Computed properties of Sr2BaRuO6 (I4/m)

This crystal was built from Sr2CaRuO6 (I4/m) by replacing Ca by Ba.

r2SCAN: meta-GGA DFT (our DFT code), gave the structure
PBEsol: plane-wave DFT (our DFT code), relaxed for itself
MACE-MPA-0: machine-learned potential, relaxed for itself

Computing times, on virtual CPUs of a shared AMD EPYC server
Method | k-points | One run
r2SCAN (our DFT code) | 8×8×8 | 2.2 min on 1 CPU
r2SCAN (VASP) | 8×8×8 | not given
PBEsol (our DFT code) | 8×8×8 | 73 s on 1 CPU
r2SCAN+D3(BJ) (our DFT code) | 8×8×8 | 70 s on 1 CPU
MVS (VASP) | 8×8×8 | not given
HSE06 (our DFT code) | 8×8×8 | 64 s on 16 CPUs
MACE-MPA-0 | n/a | under 1 s on 1 CPU
PBEsol+DMFT (w2dynamics) | 8×8×8 | not given
One run is the wall time to compute the 10-atom cell from scratch, at fixed geometry with those k-points, plus any analysis of its bands, orbitals and charges, which differs between methods. DMFT's k-points and times are for primitive cells, which can have fewer atoms, and one run covers its bands and all the iterations of its loop.

A machine-learned potential finds that this structure, once disturbed, distorts and gains at least 93 meV per atom. r2SCAN tends to overstate a metal's moments. r2SCAN often misses the gap of magnetic compounds like this one. The density of states is a broadened average over interpolated bands, and can be 20% or more from the value at the Fermi level itself. Bulk Sr2BaRuO6 was computed with parallel spins. At its relaxed geometry under PBEsol, the lower of two antiparallel starts ends about 20 meV per magnetic atom lower, so the moment, gap and stability given are not the ground state's.

data_Sr2BaRuO6
_symmetry_space_group_name_H-M 'I4/m'
_symmetry_Int_Tables_number 87
_cell_length_a 5.9
_cell_length_b 5.9
_cell_length_c 8.887
_cell_angle_alpha 90
_cell_angle_beta 90
_cell_angle_gamma 90
loop_
_atom_site_label
_atom_site_fract_x
_atom_site_fract_y
_atom_site_fract_z
O1 0 0 0.2784
O2 0.2002 0.3849 0
Ba1 0 0 0
Sr1 0 0.5 0.25
Ru1 0 0 0.5

Property | Method and value
Formation energy (eV/atom) | r2SCAN gives −2.206, PBEsol gives −2.071, MACE-MPA-0 gives −2.123
Spin moment per atom (μB) | r2SCAN gives 0.20, PBEsol gives 0.20
Volume per atom (Å³) | r2SCAN gives 15.47, PBEsol gives 15.15, MACE-MPA-0 gives 16.10
Density of states at E_F (states/eV per atom) | r2SCAN gives 0.24, PBEsol gives 0.32

It has no band gap in r2SCAN, and the states at the Fermi level are mainly O p and Ru d. Dynamical mean-field theory (PBEsol+DMFT in w2dynamics; U = 4.8 eV and J = 0.62 eV on Ru d; a static U of 8 eV on O p) describes the paramagnet at 600 K. Such results depend on U and J, and some true Mott insulators stay metals. The paramagnet is a bad metal, in which d electrons of Ru scatter too strongly to form quasiparticles, so it has no mass enhancement. It has unscreened d moments of up to 1.5 μB.

At 0 K, MACE-MPA-0 finds it unstable, with imaginary vibration at the zone centre (down to 129i cm⁻¹).